Crystal record: Hf4InPC2 (P-6m2)

This crystal was built from Hf4InPN2 (P-6m2) by replacing N by C.

r2SCAN: meta-GGA DFT (our DFT code), gave the structure
HSE06: hybrid DFT (our DFT code), relaxed for itself
PBEsol: plane-wave DFT (our DFT code), relaxed for itself

Computing times, on virtual CPUs of a shared AMD EPYC server
Method | k-points | One run
r2SCAN (our DFT code) | 14×14×3 | 90 s on 1 CPU
PBEsol (our DFT code) | 14×14×3 | 59 s on 1 CPU
TPSS (VASP) | 14×14×3 | not given
SCAN+rVV10 (VASP) | 14×14×3 | not given
HSE06 (our DFT code) | 11×11×3 | 53 s on 8 CPUs
RPA@r2SCAN (VASP) | n/a | not given
One run is the wall time to compute the 8-atom cell from scratch, at fixed geometry with those k-points, plus any analysis of its bands, orbitals and charges, which differs between methods. The RPA's time for a cell covers about twenty starts of its program, on the primitive cell and several k-meshes, which count as one run.

The formation energy's elemental references include diamond-cubic C and orthorhombic P. HSE06 tends to make a metal's bands too wide and its moments too large, so a GGA is often nearer to measurement. The density of states is a broadened average over interpolated bands, and can be 20% or more from the value at the Fermi level itself.

data_Hf4InPC2
_symmetry_space_group_name_H-M 'P-6m2'
_symmetry_Int_Tables_number 187
_cell_length_a 3.367
_cell_length_b 3.367
_cell_length_c 13.372
_cell_angle_alpha 90
_cell_angle_beta 90
_cell_angle_gamma 120
loop_
_atom_site_label
_atom_site_fract_x
_atom_site_fract_y
_atom_site_fract_z
C1 0.3333 0.6667 0.2725
P1 0 0 0.5
In1 0.6667 0.3333 0
Hf1 0.6667 0.3333 0.3683
Hf2 0 0 0.1833

Property | r2SCAN | HSE06 | PBEsol
Formation energy (eV/atom) | −1.043 | −1.012 | −0.965
Volume per atom (Å³) | 16.41 | 16.43 | 16.04
Bulk modulus (GPa) | n/a | 157 | 158
Density of states at E_F (states/eV per atom) | 0.34 | 0.31 | 0.39
Shear modulus (GPa) | n/a | 112 | 106
Debye temperature from elasticity (K) | n/a | 410 | 398

It has no band gap in r2SCAN, and the states at the Fermi level are mainly Hf d. It has none in HSE06 either.

At 0 K, r2SCAN finds no imaginary vibration at the zone centre. The RPA's numerical error is about 5 meV per atom in a crystal with a clear gap and 15 in one without, or at times three times that, so it doesn't resolve smaller differences. In RPA@r2SCAN (VASP), at the r2SCAN geometry, this crystal's formation energy from the elements is −0.958 eV/atom.